RuCoSn2 (P21)

The starting structure is that of CoSi (P2_13), with Si replaced by Sn and half of the Co replaced by Ru in one ordered arrangement.

The geometry is from PBE (Quantum ESPRESSO, 60 Ry cutoff) under symmetry constraints. Values from the machine-learned potential SevenNet-0 follow a separate relaxation.

Computing times, on virtual CPUs of a shared server
Method | k-points | One run
PBE (Quantum ESPRESSO) | 7×7×7 | 4.2 min on 16 CPUs
SevenNet-0 | n/a | under 1 s on 1 CPU
One run is the wall time to compute the 8-atom cell from scratch, at fixed geometry with those k-points, plus any analysis of its bands, orbitals and charges, which differs between methods.

The density of states is a broadened average over interpolated bands, and can be 20% or more from the value at the Fermi level itself. The orbitals' densities at the program's own Fermi level add up to more than the PBE density of states. Two such values in three are over 10% too low, and some by half. Bulk RuCoSn2 was computed with parallel spins. At its relaxed geometry under PBE, one antiparallel start ends about 80 meV per magnetic atom higher, and no other order was tried.

The crystal is monoclinic (P21). Its primitive cell in JSON:
{"lattice_angstrom": [[-5.1443, -0.0028, 0.0], [0.0, 0.0, -5.1464], [0.0274, -5.1207, 0.0]], "species": ["Co", "Co", "Ru", "Ru", "Sn", "Sn", "Sn", "Sn"], "fractional": [[0.3898, 0.1373, 0.3618], [0.6102, 0.6373, 0.6382], [0.1176, 0.3596, 0.8548], [0.8824, 0.8596, 0.1452], [0.0878, 0.8411, 0.6586], [0.4074, 0.6619, 0.1678], [0.9122, 0.3411, 0.3414], [0.5926, 0.1619, 0.8322]]}

At 0 K, SevenNet-0 finds it unstable against strain. In PBE it is unstable against its elements.

Method | Formation energy (eV/atom) | Spin moment per atom (μB) | Volume per atom (Å³) | Density of states at E_F (states/eV per atom)
PBE | 0.034 | 0.26 | 16.95 | 0.51
SevenNet-0 | −0.025 | n/a | 16.92 | n/a

It has no band gap in PBE, and the states at the Fermi level are mainly Co d and Ru d.